Relaxed structures: BaZrPt

In BaZrPt, every Pt atom was replaced by Cu, Ag or Ir. Each began in the structure of BaZrPt, and the atoms and the lattice relaxed within its symmetry.

BaZrPt (P4/nmm), relaxed in PBEsol (our DFT code):
{"group": "P4/nmm", "origin": 2, "cell": {"a": 4.77, "c": 7.301}, "sites": [["Ba", "2c", 0.25, 0.25, 0.6232], ["Pt", "2c", 0.25, 0.25, 0.1674], ["Zr", "2a", 0.25, 0.75, 0]]}

BaZrPt (P4/nmm), relaxed in optB88-vdW (VASP):
{"group": "P4/nmm", "origin": 2, "cell": {"a": 4.822, "c": 7.401}, "sites": [["Ba", "2c", 0.25, 0.25, 0.6242], ["Pt", "2c", 0.25, 0.25, 0.1676], ["Zr", "2a", 0.25, 0.75, 0]]}

BaZrPt (P4/nmm), relaxed in mBEEF (VASP):
{"group": "P4/nmm", "origin": 2, "cell": {"a": 4.794, "c": 7.445}, "sites": [["Ba", "2c", 0.25, 0.25, 0.6271], ["Pt", "2c", 0.25, 0.25, 0.1638], ["Zr", "2a", 0.25, 0.75, 0]]}

BaZrPt (P4/nmm), relaxed in r2SCAN+SOC (our DFT code):
{"group": "P4/nmm", "origin": 2, "cell": {"a": 4.81, "c": 7.445}, "sites": [["Ba", "2c", 0.25, 0.25, 0.625], ["Pt", "2c", 0.25, 0.25, 0.166], ["Zr", "2a", 0.25, 0.75, 0]]}

BaZrPt (P4/nmm), relaxed in HSE06 (our DFT code):
{"group": "P4/nmm", "origin": 2, "cell": {"a": 4.797, "c": 7.567}, "sites": [["Ba", "2c", 0.25, 0.25, 0.6269], ["Pt", "2c", 0.25, 0.25, 0.1632], ["Zr", "2a", 0.25, 0.75, 0]]}

BaZrPt (P4/nmm), relaxed in HISS+SOC (our DFT code):
{"group": "P4/nmm", "origin": 2, "cell": {"a": 4.779, "c": 7.6}, "sites": [["Ba", "2c", 0.25, 0.25, 0.6285], ["Pt", "2c", 0.25, 0.25, 0.1653], ["Zr", "2a", 0.25, 0.75, 0]]}

BaZrPt (P4/nmm), relaxed in BLYP (SIESTA):
{"group": "P4/nmm", "origin": 2, "cell": {"a": 4.913, "c": 7.531}, "sites": [["Ba", "2c", 0.25, 0.25, 0.6311], ["Pt", "2c", 0.25, 0.25, 0.1657], ["Zr", "2a", 0.25, 0.75, 0]]}

BaZrCu (P4/nmm), relaxed in PBEsol (our DFT code) (doubtful: two programs disagree under PBEsol):
{"group": "P4/nmm", "origin": 2, "cell": {"a": 4.634, "c": 7.337}, "sites": [["Ba", "2c", 0.25, 0.25, 0.6226], ["Cu", "2c", 0.25, 0.25, 0.1814], ["Zr", "2a", 0.25, 0.75, 0]]}

BaZrCu (P4/nmm), relaxed in optB88-vdW (VASP):
{"group": "P4/nmm", "origin": 2, "cell": {"a": 4.668, "c": 7.526}, "sites": [["Ba", "2c", 0.25, 0.25, 0.626], ["Cu", "2c", 0.25, 0.25, 0.1843], ["Zr", "2a", 0.25, 0.75, 0]]}

BaZrCu (P4/nmm), relaxed in mBEEF (VASP):
{"group": "P4/nmm", "origin": 2, "cell": {"a": 4.738, "c": 7.466}, "sites": [["Ba", "2c", 0.25, 0.25, 0.6273], ["Cu", "2c", 0.25, 0.25, 0.1694], ["Zr", "2a", 0.25, 0.75, 0]]}

BaZrCu (P4/nmm), relaxed in r2SCAN+SOC (our DFT code):
{"group": "P4/nmm", "origin": 2, "cell": {"a": 4.748, "c": 7.361}, "sites": [["Ba", "2c", 0.25, 0.25, 0.6202], ["Cu", "2c", 0.25, 0.25, 0.1711], ["Zr", "2a", 0.25, 0.75, 0]]}

BaZrCu (P4/nmm), relaxed in HSE06 (our DFT code):
{"group": "P4/nmm", "origin": 2, "cell": {"a": 4.728, "c": 7.604}, "sites": [["Ba", "2c", 0.25, 0.25, 0.6276], ["Cu", "2c", 0.25, 0.25, 0.1764], ["Zr", "2a", 0.25, 0.75, 0]]}

BaZrCu (P4/nmm), relaxed in HISS+SOC (our DFT code):
{"group": "P4/nmm", "origin": 2, "cell": {"a": 4.768, "c": 7.487}, "sites": [["Ba", "2c", 0.25, 0.25, 0.6207], ["Cu", "2c", 0.25, 0.25, 0.1711], ["Zr", "2a", 0.25, 0.75, 0]]}

BaZrCu (P4/nmm), relaxed in BLYP (SIESTA):
{"group": "P4/nmm", "origin": 2, "cell": {"a": 4.742, "c": 7.902}, "sites": [["Ba", "2c", 0.25, 0.25, 0.6451], ["Cu", "2c", 0.25, 0.25, 0.1805], ["Zr", "2a", 0.25, 0.75, 0]]}

BaZrAg (P4/nmm), relaxed in PBEsol (our DFT code):
{"group": "P4/nmm", "origin": 2, "cell": {"a": 4.617, "c": 8.235}, "sites": [["Ag", "2c", 0.25, 0.25, 0.2098], ["Ba", "2c", 0.25, 0.25, 0.6454], ["Zr", "2a", 0.25, 0.75, 0]]}

BaZrAg (P4/nmm), relaxed in optB88-vdW (VASP) (doubtful: it relaxed to a cell whose proportions differ from the given one's by over 8%):
{"group": "P4/nmm", "origin": 2, "cell": {"a": 4.596, "c": 8.62}, "sites": [["Ag", "2c", 0.25, 0.25, 0.2157], ["Ba", "2c", 0.25, 0.25, 0.6523], ["Zr", "2a", 0.25, 0.75, 0]]}

BaZrAg (P4/nmm), relaxed in r2SCAN+SOC (our DFT code):
{"group": "P4/nmm", "origin": 2, "cell": {"a": 4.764, "c": 8.19}, "sites": [["Ag", "2c", 0.25, 0.25, 0.2002], ["Ba", "2c", 0.25, 0.25, 0.6444], ["Zr", "2a", 0.25, 0.75, 0]]}

BaZrAg (P4/nmm), relaxed in HSE06 (our DFT code):
{"group": "P4/nmm", "origin": 2, "cell": {"a": 4.776, "c": 8.355}, "sites": [["Ag", "2c", 0.25, 0.25, 0.1976], ["Ba", "2c", 0.25, 0.25, 0.6501], ["Zr", "2a", 0.25, 0.75, 0]]}

BaZrAg (P4/nmm), relaxed in HISS+SOC (our DFT code):
{"group": "P4/nmm", "origin": 2, "cell": {"a": 4.815, "c": 8.241}, "sites": [["Ag", "2c", 0.25, 0.25, 0.1953], ["Ba", "2c", 0.25, 0.25, 0.6454], ["Zr", "2a", 0.25, 0.75, 0]]}

BaZrAg (P4/nmm), relaxed in BLYP (SIESTA) (doubtful: it relaxed to a cell whose proportions differ from the given one's by over 8%):
{"group": "P4/nmm", "origin": 2, "cell": {"a": 4.683, "c": 9.056}, "sites": [["Ag", "2c", 0.25, 0.25, 0.2088], ["Ba", "2c", 0.25, 0.25, 0.6629], ["Zr", "2a", 0.25, 0.75, 0]]}

BaZrIr (P4/nmm), relaxed in optB88-vdW (VASP):
{"group": "P4/nmm", "origin": 2, "cell": {"a": 4.707, "c": 7.56}, "sites": [["Ba", "2c", 0.25, 0.25, 0.635], ["Ir", "2c", 0.25, 0.25, 0.1742], ["Zr", "2a", 0.25, 0.75, 0]]}

BaZrIr (P4/nmm), relaxed in BLYP (SIESTA) (doubtful: it relaxed to a cell whose proportions differ from the given one's by over 8%):
{"group": "P4/nmm", "origin": 2, "cell": {"a": 4.684, "c": 8.582}, "sites": [["Ba", "2c", 0.25, 0.25, 0.6628], ["Ir", "2c", 0.25, 0.25, 0.1594], ["Zr", "2a", 0.25, 0.75, 0]]}

BaZrCu (P4/nmm), held on the lattice of BaZrPt, relaxed in r2SCAN (our DFT code):
{"group": "P4/nmm", "origin": 2, "cell": {"a": 4.82, "c": 7.445}, "sites": [["Ba", "2c", 0.25, 0.25, 0.6238], ["Cu", "2c", 0.25, 0.25, 0.165], ["Zr", "2a", 0.25, 0.75, 0]]}

BaZrCu (P4/nmm), held on the lattice of BaZrPt, relaxed in PBEsol (our DFT code):
{"group": "P4/nmm", "origin": 2, "cell": {"a": 4.77, "c": 7.301}, "sites": [["Ba", "2c", 0.25, 0.25, 0.6246], ["Cu", "2c", 0.25, 0.25, 0.1702], ["Zr", "2a", 0.25, 0.75, 0]]}

BaZrCu (P4/nmm), held on the lattice of BaZrPt, relaxed in optB88-vdW (VASP):
{"group": "P4/nmm", "origin": 2, "cell": {"a": 4.822, "c": 7.402}, "sites": [["Ba", "2c", 0.25, 0.25, 0.6257], ["Cu", "2c", 0.25, 0.25, 0.1721], ["Zr", "2a", 0.25, 0.75, 0]]}

BaZrCu (P4/nmm), held on the lattice of BaZrPt, relaxed in r2SCAN+SOC (our DFT code):
{"group": "P4/nmm", "origin": 2, "cell": {"a": 4.811, "c": 7.446}, "sites": [["Ba", "2c", 0.25, 0.25, 0.6236], ["Cu", "2c", 0.25, 0.25, 0.1656], ["Zr", "2a", 0.25, 0.75, 0]]}

BaZrCu (P4/nmm), held on the lattice of BaZrPt, relaxed in HSE06 (our DFT code):
{"group": "P4/nmm", "origin": 2, "cell": {"a": 4.797, "c": 7.574}, "sites": [["Ba", "2c", 0.25, 0.25, 0.6283], ["Cu", "2c", 0.25, 0.25, 0.1703], ["Zr", "2a", 0.25, 0.75, 0]]}

BaZrCu (P4/nmm), held on the lattice of BaZrPt, relaxed in HISS+SOC (our DFT code):
{"group": "P4/nmm", "origin": 2, "cell": {"a": 4.776, "c": 7.629}, "sites": [["Ba", "2c", 0.25, 0.25, 0.6264], ["Cu", "2c", 0.25, 0.25, 0.1705], ["Zr", "2a", 0.25, 0.75, 0]]}

BaZrCu (P4/nmm), held on the lattice of BaZrPt, relaxed in BLYP (SIESTA):
{"group": "P4/nmm", "origin": 2, "cell": {"a": 4.912, "c": 7.533}, "sites": [["Ba", "2c", 0.25, 0.25, 0.6361], ["Cu", "2c", 0.25, 0.25, 0.1704], ["Zr", "2a", 0.25, 0.75, 0]]}
